Relaxed structures: Hf4PtPd

A uniaxial stress strained Hf4PtPd along [001]. Positive strain is tensile. The atoms and the rest of the lattice relaxed, so that the only stress is the imposed one.

Hf4PtPd (P4/mmm), relaxed in LDA (VASP):
{"group": "P4/mmm", "cell": {"a": 3.254, "c": 10.364}, "sites": [["Hf", "2g", 0, 0, 0.3432], ["Hf", "2h", 0.5, 0.5, 0.1584], ["Pd", "1a", 0, 0, 0], ["Pt", "1d", 0.5, 0.5, 0.5]]}

Hf4PtPd (P4/mmm), relaxed in TM (VASP):
{"group": "P4/mmm", "cell": {"a": 3.277, "c": 10.555}, "sites": [["Hf", "2g", 0, 0, 0.3438], ["Hf", "2h", 0.5, 0.5, 0.1589], ["Pd", "1a", 0, 0, 0], ["Pt", "1d", 0.5, 0.5, 0.5]]}

Hf4PtPd (P4/mmm), relaxed in r2SCAN+SOC (our DFT code):
{"group": "P4/mmm", "cell": {"a": 3.286, "c": 10.675}, "sites": [["Hf", "2g", 0, 0, 0.3441], ["Hf", "2h", 0.5, 0.5, 0.159], ["Pd", "1a", 0, 0, 0], ["Pt", "1d", 0.5, 0.5, 0.5]]}

Hf4PtPd (P4/mmm), relaxed in rev-vdW-DF2 (CP2K):
{"group": "P4/mmm", "cell": {"a": 3.294, "c": 10.638}, "sites": [["Hf", "2g", 0, 0, 0.344], ["Hf", "2h", 0.5, 0.5, 0.1589], ["Pd", "1a", 0, 0, 0], ["Pt", "1d", 0.5, 0.5, 0.5]]}

Hf4PtPd (P4/mmm), -2.4% uniaxial strain along [001], relaxed in r2SCAN (our DFT code):
{"group": "P4/mmm", "cell": {"a": 3.316, "c": 10.434}, "sites": [["Hf", "2g", 0, 0, 0.3434], ["Hf", "2h", 0.5, 0.5, 0.1589], ["Pd", "1a", 0, 0, 0], ["Pt", "1d", 0.5, 0.5, 0.5]]}

Hf4PtPd (P4/mmm), -2.4% uniaxial strain along [001], relaxed in PBEsol (our DFT code):
{"group": "P4/mmm", "cell": {"a": 3.304, "c": 10.272}, "sites": [["Hf", "2g", 0, 0, 0.3432], ["Hf", "2h", 0.5, 0.5, 0.1587], ["Pd", "1a", 0, 0, 0], ["Pt", "1d", 0.5, 0.5, 0.5]]}

Hf4PtPd (P4/mmm), -2.4% uniaxial strain along [001], relaxed in TM (VASP):
{"group": "P4/mmm", "cell": {"a": 3.304, "c": 10.302}, "sites": [["Hf", "2g", 0, 0, 0.3434], ["Hf", "2h", 0.5, 0.5, 0.159], ["Pd", "1a", 0, 0, 0], ["Pt", "1d", 0.5, 0.5, 0.5]]}

Hf4PtPd (P4/mmm), -2.4% uniaxial strain along [001], relaxed in r2SCAN+SOC (our DFT code):
{"group": "P4/mmm", "cell": {"a": 3.314, "c": 10.419}, "sites": [["Hf", "2g", 0, 0, 0.3436], ["Hf", "2h", 0.5, 0.5, 0.159], ["Pd", "1a", 0, 0, 0], ["Pt", "1d", 0.5, 0.5, 0.5]]}

Hf4PtPd (P4/mmm), -2.4% uniaxial strain along [001], relaxed in HSE06 (our DFT code):
{"group": "P4/mmm", "cell": {"a": 3.308, "c": 10.609}, "sites": [["Hf", "2g", 0, 0, 0.344], ["Hf", "2h", 0.5, 0.5, 0.1594], ["Pd", "1a", 0, 0, 0], ["Pt", "1d", 0.5, 0.5, 0.5]]}

Hf4PtPd (P4/mmm), -1.2% uniaxial strain along [001], relaxed in r2SCAN (our DFT code):
{"group": "P4/mmm", "cell": {"a": 3.302, "c": 10.562}, "sites": [["Hf", "2g", 0, 0, 0.3436], ["Hf", "2h", 0.5, 0.5, 0.1589], ["Pd", "1a", 0, 0, 0], ["Pt", "1d", 0.5, 0.5, 0.5]]}

Hf4PtPd (P4/mmm), -1.2% uniaxial strain along [001], relaxed in PBEsol (our DFT code):
{"group": "P4/mmm", "cell": {"a": 3.29, "c": 10.398}, "sites": [["Hf", "2g", 0, 0, 0.3434], ["Hf", "2h", 0.5, 0.5, 0.1586], ["Pd", "1a", 0, 0, 0], ["Pt", "1d", 0.5, 0.5, 0.5]]}

Hf4PtPd (P4/mmm), -1.2% uniaxial strain along [001], relaxed in TM (VASP):
{"group": "P4/mmm", "cell": {"a": 3.29, "c": 10.429}, "sites": [["Hf", "2g", 0, 0, 0.3436], ["Hf", "2h", 0.5, 0.5, 0.1589], ["Pd", "1a", 0, 0, 0], ["Pt", "1d", 0.5, 0.5, 0.5]]}

Hf4PtPd (P4/mmm), -1.2% uniaxial strain along [001], relaxed in r2SCAN+SOC (our DFT code):
{"group": "P4/mmm", "cell": {"a": 3.3, "c": 10.547}, "sites": [["Hf", "2g", 0, 0, 0.3439], ["Hf", "2h", 0.5, 0.5, 0.159], ["Pd", "1a", 0, 0, 0], ["Pt", "1d", 0.5, 0.5, 0.5]]}

Hf4PtPd (P4/mmm), -1.2% uniaxial strain along [001], relaxed in HSE06 (our DFT code):
{"group": "P4/mmm", "cell": {"a": 3.293, "c": 10.74}, "sites": [["Hf", "2g", 0, 0, 0.3442], ["Hf", "2h", 0.5, 0.5, 0.1594], ["Pd", "1a", 0, 0, 0], ["Pt", "1d", 0.5, 0.5, 0.5]]}

Hf4PtPd (P4/mmm), +1.2% uniaxial strain along [001], relaxed in r2SCAN (our DFT code):
{"group": "P4/mmm", "cell": {"a": 3.275, "c": 10.819}, "sites": [["Hf", "2g", 0, 0, 0.3441], ["Hf", "2h", 0.5, 0.5, 0.1589], ["Pd", "1a", 0, 0, 0], ["Pt", "1d", 0.5, 0.5, 0.5]]}

Hf4PtPd (P4/mmm), +1.2% uniaxial strain along [001], relaxed in PBEsol (our DFT code):
{"group": "P4/mmm", "cell": {"a": 3.263, "c": 10.651}, "sites": [["Hf", "2g", 0, 0, 0.3438], ["Hf", "2h", 0.5, 0.5, 0.1586], ["Pd", "1a", 0, 0, 0], ["Pt", "1d", 0.5, 0.5, 0.5]]}

Hf4PtPd (P4/mmm), +1.2% uniaxial strain along [001], relaxed in TM (VASP):
{"group": "P4/mmm", "cell": {"a": 3.263, "c": 10.682}, "sites": [["Hf", "2g", 0, 0, 0.344], ["Hf", "2h", 0.5, 0.5, 0.1589], ["Pd", "1a", 0, 0, 0], ["Pt", "1d", 0.5, 0.5, 0.5]]}

Hf4PtPd (P4/mmm), +1.2% uniaxial strain along [001], relaxed in r2SCAN+SOC (our DFT code):
{"group": "P4/mmm", "cell": {"a": 3.273, "c": 10.803}, "sites": [["Hf", "2g", 0, 0, 0.3443], ["Hf", "2h", 0.5, 0.5, 0.1591], ["Pd", "1a", 0, 0, 0], ["Pt", "1d", 0.5, 0.5, 0.5]]}

Hf4PtPd (P4/mmm), +1.2% uniaxial strain along [001], relaxed in HSE06 (our DFT code):
{"group": "P4/mmm", "cell": {"a": 3.266, "c": 11.001}, "sites": [["Hf", "2g", 0, 0, 0.3448], ["Hf", "2h", 0.5, 0.5, 0.1595], ["Pd", "1a", 0, 0, 0], ["Pt", "1d", 0.5, 0.5, 0.5]]}

Hf4PtPd (P4/mmm), +2.4% uniaxial strain along [001], relaxed in r2SCAN (our DFT code):
{"group": "P4/mmm", "cell": {"a": 3.261, "c": 10.947}, "sites": [["Hf", "2g", 0, 0, 0.3443], ["Hf", "2h", 0.5, 0.5, 0.1591], ["Pd", "1a", 0, 0, 0], ["Pt", "1d", 0.5, 0.5, 0.5]]}

Hf4PtPd (P4/mmm), +2.4% uniaxial strain along [001], relaxed in PBEsol (our DFT code):
{"group": "P4/mmm", "cell": {"a": 3.249, "c": 10.777}, "sites": [["Hf", "2g", 0, 0, 0.344], ["Hf", "2h", 0.5, 0.5, 0.1586], ["Pd", "1a", 0, 0, 0], ["Pt", "1d", 0.5, 0.5, 0.5]]}

Hf4PtPd (P4/mmm), +2.4% uniaxial strain along [001], relaxed in LDA (VASP):
{"group": "P4/mmm", "cell": {"a": 3.226, "c": 10.613}, "sites": [["Hf", "2g", 0, 0, 0.3435], ["Hf", "2h", 0.5, 0.5, 0.1583], ["Pd", "1a", 0, 0, 0], ["Pt", "1d", 0.5, 0.5, 0.5]]}

Hf4PtPd (P4/mmm), +2.4% uniaxial strain along [001], relaxed in TM (VASP):
{"group": "P4/mmm", "cell": {"a": 3.249, "c": 10.809}, "sites": [["Hf", "2g", 0, 0, 0.3442], ["Hf", "2h", 0.5, 0.5, 0.159], ["Pd", "1a", 0, 0, 0], ["Pt", "1d", 0.5, 0.5, 0.5]]}

Hf4PtPd (P4/mmm), +2.4% uniaxial strain along [001], relaxed in r2SCAN+SOC (our DFT code):
{"group": "P4/mmm", "cell": {"a": 3.259, "c": 10.931}, "sites": [["Hf", "2g", 0, 0, 0.3445], ["Hf", "2h", 0.5, 0.5, 0.1592], ["Pd", "1a", 0, 0, 0], ["Pt", "1d", 0.5, 0.5, 0.5]]}

Hf4PtPd (P4/mmm), +2.4% uniaxial strain along [001], relaxed in HSE06 (our DFT code):
{"group": "P4/mmm", "cell": {"a": 3.252, "c": 11.131}, "sites": [["Hf", "2g", 0, 0, 0.3451], ["Hf", "2h", 0.5, 0.5, 0.1598], ["Pd", "1a", 0, 0, 0], ["Pt", "1d", 0.5, 0.5, 0.5]]}

Hf4PtPd (P4/mmm), +2.4% uniaxial strain along [001], relaxed in rev-vdW-DF2 (CP2K):
{"group": "P4/mmm", "cell": {"a": 3.266, "c": 10.891}, "sites": [["Hf", "2g", 0, 0, 0.3443], ["Hf", "2h", 0.5, 0.5, 0.159], ["Pd", "1a", 0, 0, 0], ["Pt", "1d", 0.5, 0.5, 0.5]]}

Hf4PtPd (P4/mmm), +2.4% uniaxial strain along [001], other dimensions held, relaxed in r2SCAN (our DFT code):
{"group": "P4/mmm", "cell": {"a": 3.289, "c": 10.947}, "sites": [["Hf", "2g", 0, 0, 0.3445], ["Hf", "2h", 0.5, 0.5, 0.1591], ["Pd", "1a", 0, 0, 0], ["Pt", "1d", 0.5, 0.5, 0.5]]}

Hf4PtPd (P4/mmm), +2.4% uniaxial strain along [001], other dimensions held, relaxed in PBEsol (our DFT code):
{"group": "P4/mmm", "cell": {"a": 3.277, "c": 10.777}, "sites": [["Hf", "2g", 0, 0, 0.3443], ["Hf", "2h", 0.5, 0.5, 0.1587], ["Pd", "1a", 0, 0, 0], ["Pt", "1d", 0.5, 0.5, 0.5]]}

Hf4PtPd (P4/mmm), +2.4% uniaxial strain along [001], other dimensions held, relaxed in TM (VASP):
{"group": "P4/mmm", "cell": {"a": 3.277, "c": 10.809}, "sites": [["Hf", "2g", 0, 0, 0.3445], ["Hf", "2h", 0.5, 0.5, 0.159], ["Pd", "1a", 0, 0, 0], ["Pt", "1d", 0.5, 0.5, 0.5]]}

Hf4PtPd (P4/mmm), +2.4% uniaxial strain along [001], other dimensions held, relaxed in r2SCAN+SOC (our DFT code):
{"group": "P4/mmm", "cell": {"a": 3.286, "c": 10.931}, "sites": [["Hf", "2g", 0, 0, 0.3448], ["Hf", "2h", 0.5, 0.5, 0.1592], ["Pd", "1a", 0, 0, 0], ["Pt", "1d", 0.5, 0.5, 0.5]]}

Hf4PtPd (P4/mmm), +2.4% uniaxial strain along [001], other dimensions held, relaxed in HSE06 (our DFT code):
{"group": "P4/mmm", "cell": {"a": 3.28, "c": 11.131}, "sites": [["Hf", "2g", 0, 0, 0.3453], ["Hf", "2h", 0.5, 0.5, 0.1598], ["Pd", "1a", 0, 0, 0], ["Pt", "1d", 0.5, 0.5, 0.5]]}
